Hexagonal MnCoPb from first principles

The starting structure is that of MnCoGe (P6_3/mmc), with Ge replaced by Pb.

The geometry is from PBE (Quantum ESPRESSO, 40 Ry cutoff) under symmetry constraints. Values from the machine-learned potential PET-OMat-S follow a separate relaxation.

Computing times, on virtual CPUs of a shared server
Method | k-points | One run
PBE (Quantum ESPRESSO) | 9×9×6 | 1.9 min on 8 CPUs
PET-OMat-S | n/a | under 1 s on 1 CPU
One run is the wall time to compute the 6-atom cell from scratch, at fixed geometry with those k-points, plus any analysis of its bands, orbitals and charges, which differs between methods.

The density of states is a broadened average over interpolated bands, and can be 20% or more from the value at the Fermi level itself. The formation energy's elemental references include antiferromagnetic fcc Mn. The spins were started parallel, and another order may lie lower.

data_MnCoPb
_symmetry_space_group_name_H-M 'P63/mmc'
_symmetry_Int_Tables_number 194
_cell_length_a 4.488
_cell_length_b 4.488
_cell_length_c 5.573
_cell_angle_alpha 90
_cell_angle_beta 90
_cell_angle_gamma 120
loop_
_atom_site_label
_atom_site_fract_x
_atom_site_fract_y
_atom_site_fract_z
Mn1 0 0 0
Co1 0.6667 0.3333 0.25
Pb1 0.3333 0.6667 0.25

Method | Formation energy (eV/atom) | Spin moment per atom (μB) | Volume per atom (Å³) | Density of states at E_F (states/eV per atom)
PBE | 0.409 | 1.45 | 16.20 | 0.76
PET-OMat-S | 0.373 | n/a | 15.99 | n/a

It has no band gap in PBE, and the states at the Fermi level are mainly Co d and Mn d. Local-orbital LDA in the program CP2K has no result, as it didn't converge within the allowed steps.

At 0 K, PET-OMat-S finds almost no stiffness against one strain. In PBE it is unstable against its elements.